Relaxed structures: In2BiSe

In In2BiSe, every In atom was replaced by Al or Sc. Each began in the structure of In2BiSe, and the atoms and the lattice relaxed within its symmetry.

In2BiSe (R-3m), relaxed in MS-B86bl (VASP):
{"group": "R-3m", "cell": {"a": 4.236, "c": 21.563}, "sites": [["Bi", "3a", 0, 0, 0], ["In", "6c", 0, 0, 0.2458], ["Se", "3b", 0, 0, 0.5]]}

In2BiSe (R-3m), relaxed in rev-vdW-DF2 (CP2K):
{"group": "R-3m", "cell": {"a": 4.234, "c": 22.389}, "sites": [["Bi", "3a", 0, 0, 0], ["In", "6c", 0, 0, 0.2432], ["Se", "3b", 0, 0, 0.5]]}

Al2BiSe (R-3m), relaxed in r2SCAN (VASP):
{"group": "R-3m", "cell": {"a": 3.997, "c": 19.894}, "sites": [["Al", "6c", 0, 0, 0.2458], ["Bi", "3a", 0, 0, 0], ["Se", "3b", 0, 0, 0.5]]}

Al2BiSe (R-3m), relaxed in MS-B86bl (VASP):
{"group": "R-3m", "cell": {"a": 3.985, "c": 19.991}, "sites": [["Al", "6c", 0, 0, 0.2452], ["Bi", "3a", 0, 0, 0], ["Se", "3b", 0, 0, 0.5]]}

Al2BiSe (R-3m), relaxed in HSE06 (our DFT code):
{"group": "R-3m", "cell": {"a": 3.952, "c": 20.125}, "sites": [["Al", "6c", 0, 0, 0.2451], ["Bi", "3a", 0, 0, 0], ["Se", "3b", 0, 0, 0.5]]}

Al2BiSe (R-3m), relaxed in rev-vdW-DF2 (CP2K):
{"group": "R-3m", "cell": {"a": 4.029, "c": 20.392}, "sites": [["Al", "6c", 0, 0, 0.2442], ["Bi", "3a", 0, 0, 0], ["Se", "3b", 0, 0, 0.5]]}

Sc2BiSe (R-3m), relaxed in PBEsol (our DFT code):
{"group": "R-3m", "cell": {"a": 3.963, "c": 20.01}, "sites": [["Bi", "3a", 0, 0, 0], ["Sc", "6c", 0, 0, 0.2404], ["Se", "3b", 0, 0, 0.5]]}

Sc2BiSe (R-3m), relaxed in r2SCAN (VASP):
{"group": "R-3m", "cell": {"a": 4.034, "c": 20.126}, "sites": [["Bi", "3a", 0, 0, 0], ["Sc", "6c", 0, 0, 0.2421], ["Se", "3b", 0, 0, 0.5]]}

Sc2BiSe (R-3m), relaxed in MS-B86bl (VASP):
{"group": "R-3m", "cell": {"a": 4.041, "c": 20.195}, "sites": [["Bi", "3a", 0, 0, 0], ["Sc", "6c", 0, 0, 0.2419], ["Se", "3b", 0, 0, 0.5]]}

Sc2BiSe (R-3m), relaxed in rev-vdW-DF2 (CP2K):
{"group": "R-3m", "cell": {"a": 4.026, "c": 20.248}, "sites": [["Bi", "3a", 0, 0, 0], ["Sc", "6c", 0, 0, 0.2403], ["Se", "3b", 0, 0, 0.5]]}

Sc2BiSe (R-3m), held on the lattice of In2BiSe, relaxed in PBEsol (our DFT code):
{"group": "R-3m", "cell": {"a": 4.173, "c": 21.561}, "sites": [["Bi", "3a", 0, 0, 0], ["Sc", "6c", 0, 0, 0.2417], ["Se", "3b", 0, 0, 0.5]]}

Sc2BiSe (R-3m), held on the lattice of In2BiSe, relaxed in r2SCAN (VASP):
{"group": "R-3m", "cell": {"a": 4.252, "c": 21.374}, "sites": [["Bi", "3a", 0, 0, 0], ["Sc", "6c", 0, 0, 0.2442], ["Se", "3b", 0, 0, 0.5]]}

Sc2BiSe (R-3m), held on the lattice of In2BiSe, relaxed in MS-B86bl (VASP):
{"group": "R-3m", "cell": {"a": 4.236, "c": 21.568}, "sites": [["Bi", "3a", 0, 0, 0], ["Sc", "6c", 0, 0, 0.2438], ["Se", "3b", 0, 0, 0.5]]}

Sc2BiSe (R-3m), held on the lattice of In2BiSe, relaxed in HSE06 (our DFT code):
{"group": "R-3m", "cell": {"a": 4.212, "c": 21.629}, "sites": [["Bi", "3a", 0, 0, 0], ["Sc", "6c", 0, 0, 0.244], ["Se", "3b", 0, 0, 0.5]]}

Sc2BiSe (R-3m), held on the lattice of In2BiSe, relaxed in rev-vdW-DF2 (CP2K):
{"group": "R-3m", "cell": {"a": 4.234, "c": 22.388}, "sites": [["Bi", "3a", 0, 0, 0], ["Sc", "6c", 0, 0, 0.2424], ["Se", "3b", 0, 0, 0.5]]}
